Relaxed structures: CoIr2Si6

A uniaxial stress strained CoIr2Si6 along [1-100]. Positive strain is tensile. Indices refer to the conventional cell of the ordered crystal (P-3m1). On the cubic axes of the simpler crystal in which Co and Ir aren't told apart, [1-100] is of the type <211>. The atoms and the rest of the lattice relaxed, so that the only stress is the imposed one.

CoIr2Si6 (P-3m1), -1% uniaxial strain along [1-100], relaxed in PBE (GPAW):
{"group": "C2/m", "cell": {"a": 6.789, "b": 3.979, "c": 9.817, "beta": 90.43}, "sites": [["Co", "2a", 0, 0, 0], ["Ir", "4i", 0.1667, 0.5, 0.3268], ["Si", "4i", 0.0015, 0, 0.2335], ["Si", "4i", 0.1665, 0.5, 0.071], ["Si", "4i", 0.168, 0.5, 0.5801]]}

CoIr2Si6 (P-3m1), +1% uniaxial strain along [1-100], relaxed in PBE (GPAW):
{"group": "C2/m", "cell": {"a": 6.926, "b": 3.938, "c": 9.772, "beta": 90.46}, "sites": [["Co", "2a", 0, 0, 0], ["Ir", "4i", 0.1667, 0.5, 0.6731], ["Si", "4i", 0.0013, 0, 0.2348], ["Si", "4i", 0.1655, 0.5, 0.4189], ["Si", "4i", 0.1667, 0.5, 0.9296]]}

CoIr2Si6 (P-3m1), +2% uniaxial strain along [1-100], relaxed in PBE (GPAW):
{"group": "C2/m", "cell": {"a": 6.994, "b": 3.914, "c": 9.757, "beta": 90.89}, "sites": [["Co", "2a", 0, 0, 0], ["Ir", "4i", 0.1667, 0.5, 0.673], ["Si", "4i", 0.0028, 0, 0.2352], ["Si", "4i", 0.164, 0.5, 0.4185], ["Si", "4i", 0.167, 0.5, 0.9298]]}

CoIr2Si6 (P-3m1), +2% uniaxial strain along [1-100], other dimensions held, relaxed in PBE (GPAW):
{"group": "C2/m", "cell": {"a": 6.994, "b": 3.959, "c": 9.792, "beta": 90.0}, "sites": [["Co", "2a", 0, 0, 0], ["Ir", "4i", 0.1666, 0.5, 0.6729], ["Si", "4i", 0.0026, 0, 0.2357], ["Si", "4i", 0.1644, 0.5, 0.4182], ["Si", "4i", 0.1674, 0.5, 0.9296]]}
